Relaxed structures: MgZn4O5

In MgZn4O5, a fraction x of the Mg atoms was replaced by Cd. Every composition used one cell of 20 atoms with 2 of these sites, and the atoms and the lattice relaxed.

MgZn4O5 (I4/mmm), relaxed in HSE06 (VASP):
{"group": "I4/mmm", "cell": {"a": 3.02, "c": 21.348}, "sites": [["Mg", "2b", 0, 0, 0.5], ["O", "2a", 0, 0, 0], ["O", "4e", 0, 0, 0.1997], ["O", "4e", 0, 0, 0.4013], ["Zn", "4e", 0, 0, 0.0996], ["Zn", "4e", 0, 0, 0.3006]]}

MgCdZn8O10 (Cmmm), relaxed in HSE06 (VASP):
{"group": "Cmmm", "cell": {"a": 4.354, "b": 21.519, "c": 4.352}, "sites": [["Cd", "2b", 0, 0.5, 0], ["Mg", "2d", 0, 0, 0.5], ["O", "2a", 0, 0, 0], ["O", "2c", 0, 0.5, 0.5], ["O", "4i", 0, 0.2005, 0], ["O", "4i", 0, 0.3925, 0], ["O", "4j", 0, 0.0989, 0.5], ["O", "4j", 0, 0.2987, 0.5], ["Zn", "4i", 0, 0.1027, 0], ["Zn", "4i", 0, 0.2976, 0], ["Zn", "4j", 0, 0.2001, 0.5], ["Zn", "4j", 0, 0.397, 0.5]]}

MgCdZn8O10 (Cmmm), relaxed in PBEsol (VASP) (doubtful: it relaxed to a cell whose proportions differ from the given one's by over 8%):
{"group": "Cmmm", "cell": {"a": 4.344, "b": 21.454, "c": 4.343}, "sites": [["Cd", "2b", 0, 0.5, 0], ["Mg", "2d", 0, 0, 0.5], ["O", "2a", 0, 0, 0], ["O", "2c", 0, 0.5, 0.5], ["O", "4i", 0, 0.2004, 0], ["O", "4i", 0, 0.3921, 0], ["O", "4j", 0, 0.0991, 0.5], ["O", "4j", 0, 0.2986, 0.5], ["Zn", "4i", 0, 0.1027, 0], ["Zn", "4i", 0, 0.2973, 0], ["Zn", "4j", 0, 0.1999, 0.5], ["Zn", "4j", 0, 0.3968, 0.5]]}

MgCdZn8O10 (Cmmm), relaxed in r2SCAN (VASP):
{"group": "Cmmm", "cell": {"a": 4.35, "b": 21.438, "c": 4.351}, "sites": [["Cd", "2b", 0, 0.5, 0], ["Mg", "2d", 0, 0, 0.5], ["O", "2a", 0, 0, 0], ["O", "2c", 0, 0.5, 0.5], ["O", "4i", 0, 0.2005, 0], ["O", "4i", 0, 0.3921, 0], ["O", "4j", 0, 0.0989, 0.5], ["O", "4j", 0, 0.2986, 0.5], ["Zn", "4i", 0, 0.1027, 0], ["Zn", "4i", 0, 0.2975, 0], ["Zn", "4j", 0, 0.2, 0.5], ["Zn", "4j", 0, 0.3968, 0.5]]}

CdZn4O5 (I4/mmm), relaxed in HSE06 (VASP):
{"group": "I4/mmm", "cell": {"a": 3.128, "c": 21.745}, "sites": [["Cd", "2b", 0, 0, 0.5], ["O", "2a", 0, 0, 0], ["O", "4e", 0, 0, 0.2022], ["O", "4e", 0, 0, 0.3921], ["Zn", "4e", 0, 0, 0.1065], ["Zn", "4e", 0, 0, 0.2973]]}
